Ba2FeGaO5 (Ima2)

The starting structure is that of Sr2MnGaO5 (Ima2), with Mn replaced by Fe, and Sr replaced by Ba.

Method
VASP relaxed the atoms and the lattice in PBE+U, with PBE PAW potentials (O, Fe_pv, Ga_d, Ba_sv_GW), a 520 eV cutoff, Gaussian smearing of 0.05 eV, U = 5.3 eV on Fe d and 4×4×4 k-points along the computed cell's own vectors. r2SCAN was run once at that geometry, with no U, from the same starting spins. The spins are collinear and spin–orbit coupling is left out, so no moment has an orbital part. An atom's moment is the part within a sphere round it, so the atoms' moments needn't add up to the cell's. In a test, such moments on V to Ni lay typically 0.2 to 0.4 μB from measured ordered moments. In a test, a search of spin orders like the one below ended with antiparallel spins for three in four known antiferromagnets, and with parallel ones for seven in eight ferromagnets.

Computing times, on virtual CPUs of a shared Intel Xeon server
Method | k-points | Work | Runs | Total CPU time
PBE+U (VASP) | 4×4×4 | 1 cell of 18 atoms, relaxed | 17 | 5.3 h
r2SCAN (VASP) | 4×4×4 | 1 cell of 18 atoms, fixed geometry | 1 | 63 min
A total includes any relaxation, mostly from another method's geometry, and further runs for band edges, spin states, other properties or references, whose cells and meshes can differ.

The PBE+U formation energy is against the pure elements, each relaxed by the same method but with no U on Fe. It includes the fitted corrections of Wang et al. (2021) that the Materials Project uses: −0.687 eV for each O and −2.256 eV for each Fe. In a test on known compounds, such values lay typically 0.05 eV per atom from measured enthalpies, and over 0.18 in one case of ten. It doesn't show whether the crystal is stable against other compounds.

Structure
The crystal is orthorhombic (Ima2). Its 18-atom cell in POSCAR format:
Ba2FeGaO5
1.0
0 0 5.8255
0 5.9489 0
-7.8431 2.9744 2.9127
O Fe Ga Ba
10 2 2 4
Direct
0.1457 0.1992 0.7182
0.8639 0.8008 0.2818
0.3639 0.4174 0.2818
0.6457 0.5826 0.7182
0.2352 0.2456 0.0145
0.2497 0.7544 0.9855
0.7497 0.7601 0.9855
0.7352 0.2399 0.0145
0.4497 0.9537 0.5
0.9497 0.0463 0.5
0.9923 0 0
0.4923 0.5 0
0.2356 0.1881 0.5
0.7356 0.8119 0.5
0.6062 0.1208 0.7685
0.3747 0.8792 0.2315
0.8747 0.3893 0.2315
0.1062 0.6107 0.7685

Spin moments in μB, in the same order of atoms:
PBE+U: 0.04 0.04 −0.04 −0.04 −0.01 −0.01 0.01 0.01 0.00 0.00 4.22 −4.22 0.00 0.00 0.00 0.00 0.00 0.00
r2SCAN: 0.06 0.06 −0.06 −0.06 −0.01 −0.01 0.01 0.01 0.00 0.00 4.01 −4.01 0.00 0.00 0.00 0.00 0.00 0.00

Results
Net spin moment of the 18-atom cell: PBE+U gives 0.00 μB, r2SCAN gives 0.00 μB
Formation energy: PBE+U gives −2.508 eV/atom
Volume: PBE+U gives 15.10 Å³ per atom

In PBE+U the state given has antiparallel spins that cancel, and a gap at the computed k-points. Its spins started with sizes of 5 μB on Fe. The crystal was first relaxed from a start with parallel spins, and one other pattern of signs was then tried at that geometry. That lay 138 meV per atom of Fe below the first state, so it was relaxed in its turn and is the one given. The first had parallel spins, with a net moment of 10.00 μB for this cell. An order that wasn't tried may lie lower. The relaxation kept the symmetry of the atoms and their starting spins. Any distortions of under 0.02 Å were then averaged out.